Relaxed structures: NiMn

In NiMn, a fraction x of the Ni atoms was replaced by Pt. Every composition used one cell of 4 atoms with 2 of these sites, and the atoms and the lattice relaxed.

NiMn (P4/mmm), spin-polarized, relaxed in PBE (VASP):
{"group": "P4/mmm", "cell": {"a": 2.873, "c": 3.015}, "sites": [["Mn", "1a", 0, 0, 0], ["Ni", "1d", 0.5, 0.5, 0.5]]}

PtMn (P4/mmm), spin-polarized, relaxed in PBE (VASP):
{"group": "P4/mmm", "cell": {"a": 2.939, "c": 3.499}, "sites": [["Mn", "1a", 0, 0, 0], ["Pt", "1d", 0.5, 0.5, 0.5]]}
